Crystal record: YTaSi2 (Pmc21)

The starting structure is that of HfSi (Pnma), with Hf replaced by equal parts of Y and Ta in one ordered arrangement.

How was it computed?
r2SCAN: meta-GGA DFT (VASP), gave the structure
PBEsol: plane-wave DFT (VASP), relaxed for itself
LDA+SOC: plane-wave DFT (GPAW), at the r2SCAN geometry
SevenNet-0: machine-learned potential, relaxed for itself

Computing times, on virtual CPUs of a shared server
Method | k-points | One run
r2SCAN (VASP) | 9×7×5 | not given
r2SCAN (GPAW) | 9×7×5 | 1.8 min on 8 CPUs
PBEsol (VASP) | 9×7×5 | not given
LDA+SOC (GPAW) | 9×7×5 | 4.1 min on 4 CPUs
revTPSS (VASP) | 9×7×5 | not given
SevenNet-0 | n/a | under 1 s on 1 CPU
One run is the wall time to compute the 8-atom cell from scratch, at fixed geometry with those k-points, plus any analysis of its bands, orbitals and charges, which differs between methods.

The density of states is a broadened average over interpolated bands, and can be 20% or more from the value at the Fermi level itself.

What does the calculation predict?
Property | r2SCAN | PBEsol | LDA+SOC | SevenNet-0
Formation energy (eV/atom) | −0.546 | −0.606 | n/a | −0.601
Bulk modulus (GPa) | n/a | n/a | n/a | 150
Density of states within 0.4 eV of E_F (states/eV per atom) | 0.30 | 0.32 | 0.34 | n/a

What is known of its stability?
At 0 K, PBEsol finds no imaginary vibration at the zone centre.

Where are the atoms?
data_YTaSi2
_symmetry_space_group_name_H-M 'Pmc21'
_symmetry_Int_Tables_number 26
_cell_length_a 3.805
_cell_length_b 5.346
_cell_length_c 7.003
_cell_angle_alpha 90
_cell_angle_beta 90
_cell_angle_gamma 90
loop_
_atom_site_label
_atom_site_fract_x
_atom_site_fract_y
_atom_site_fract_z
Si1 0 0.3687 0.0379
Si2 0.5 0.1078 0.9571
Y1 0.5 0.3756 0.3257
Ta1 0 0.1222 0.6793